Relaxed structures: Na3AgIn2

One point defect at a time was put into Na3AgIn2: Ag vacancy; Na-on-In antisite. The perfect cell has 24 atoms. Its lattice was held, and the atoms relaxed.

Na3AgIn2 (Fd-3m), relaxed in PBEsol (VASP):
{"group": "Fd-3m", "origin": 2, "cell": {"a": 13.54}, "sites": [["Ag", "16d", 0, 0, 0.5], ["In", "32e", 0.0425, 0.0425, 0.7075], ["Na", "48f", 0.078, 0.375, 0.375]]}

A neutral Ag vacancy in Na3AgIn2 (Fd-3m), 24-atom cell, relaxed in PBEsol (VASP):
{"group": "R-3m", "cell": {"a": 9.575, "c": 23.453}, "sites": [["Ag", "9e", 0, 0.5, 0], ["In", "6c", 0, 0, 0.2905], ["In", "18h", 0.107, 0.214, 0.5971], ["Na", "18h", 0.0597, 0.5298, 0.8592], ["Na", "18h", 0.0626, 0.5313, 0.6093]]}

A neutral Na-on-In antisite in Na3AgIn2 (Fd-3m), 24-atom cell, relaxed in PBEsol (VASP):
{"group": "R3m", "cell": {"a": 9.575, "c": 23.453}, "sites": [["Ag", "3a", 0, 0, 0.8753], ["Ag", "9b", 0.1698, 0.3396, 0.7115], ["In", "3a", 0, 0, 0.0846], ["In", "9b", 0.1098, 0.2195, 0.9739], ["In", "9b", 0.2162, 0.1081, 0.7747], ["Na", "3a", 0, 0, 0.6623], ["Na", "9b", 0.054, 0.527, 0.2304], ["Na", "9b", 0.0697, 0.5348, 0.9841], ["Na", "9b", 0.1969, 0.3937, 0.8498], ["Na", "9b", 0.1995, 0.399, 0.1015]]}
